Relaxed structures: BaCaSn2O6

In BaCaSn2O6, every Sn atom was replaced by Mn, Zr or Hf. Each began in the structure of BaCaSn2O6, and the atoms and the lattice relaxed within its symmetry.

BaCaSn2O6 (Fm-3m), unstable to distortion according to a learned potential, relaxed in PBE (VASP):
{"group": "Fm-3m", "cell": {"a": 8.26}, "sites": [["Ba", "4b", 0, 0, 0.5], ["Ca", "4a", 0, 0, 0], ["O", "24d", 0, 0.25, 0.25], ["Sn", "8c", 0.25, 0.25, 0.25]]}
